Tetragonal Sr2HfSnSe6 from first principles

This crystal was derived from Sr2HfSnO6 (P4mm; itself made from Sr2ZrTiO6 by substitution) by replacing O by Se.

VASP relaxed the cell in r2SCAN, with PBE PAW potentials (Se, Sr_sv, Sn_d, Hf_pv), a 520 eV cutoff, Gaussian smearing of 0.1 eV. That geometry also served for the hybrid HSE06 (VASP). A copy was also relaxed with PBEsol (VASP).

Computing times, on virtual CPUs of a shared Intel Xeon server
Method | k-points | One run
r2SCAN (VASP) | 6×6×3 | not given
r2SCAN (GPAW) | 6×6×3 | 20 min on 8 CPUs
PBEsol (VASP) | 6×6×3 | not given
TASK (VASP) | 6×6×3 | not given
SCAN (VASP) | 6×6×3 | not given
HSE06 (VASP) | 8×8×4 | not given
One run is the wall time to compute the 10-atom cell from scratch, at fixed geometry with those k-points, plus any analysis of its bands, orbitals and charges, which differs between methods. HSE06 (VASP) takes its exact exchange from every second k-point along each axis.

An atom moved by 1.0 Å as the cell relaxed, so its bonds may not be those that it was built with. A machine-learned potential finds that this structure, once disturbed, distorts and gains at least 173 meV per atom. HSE06 tends to make a metal's bands too wide and its moments too large, so a GGA is often nearer to measurement. The density of states is a broadened average over interpolated bands, and can be 20% or more from the value at the Fermi level itself.

The crystal is tetragonal (P4mm). Its primitive cell in POSCAR format:
Sr2HfSnSe6
1.0
5.2059 0 0
0 5.2059 0
0 0 10.8322
Se Sr Sn Hf
6 2 1 1
Direct
0.5 0 0.2198
0 0.5 0.2198
0.5 0 0.7548
0 0.5 0.7548
0 0 0.9795
0 0 0.4688
0.5 0.5 0.0278
0.5 0.5 0.5699
0 0 0.7054
0 0 0.2113

Property | r2SCAN | HSE06 | PBEsol
Formation energy (eV/atom) | −1.268 | n/a | −1.079
Volume per atom (Å³) | 29.36 | n/a | 28.63
Density of states at E_F (states/eV per atom) | 0.38 | 0.27 | 0.36

It has no band gap in r2SCAN, and the states at the Fermi level are mainly Se p. It has none in HSE06 either. The machine-learned potential SevenNet-0 has no result, as it relaxes the crystal to another structure.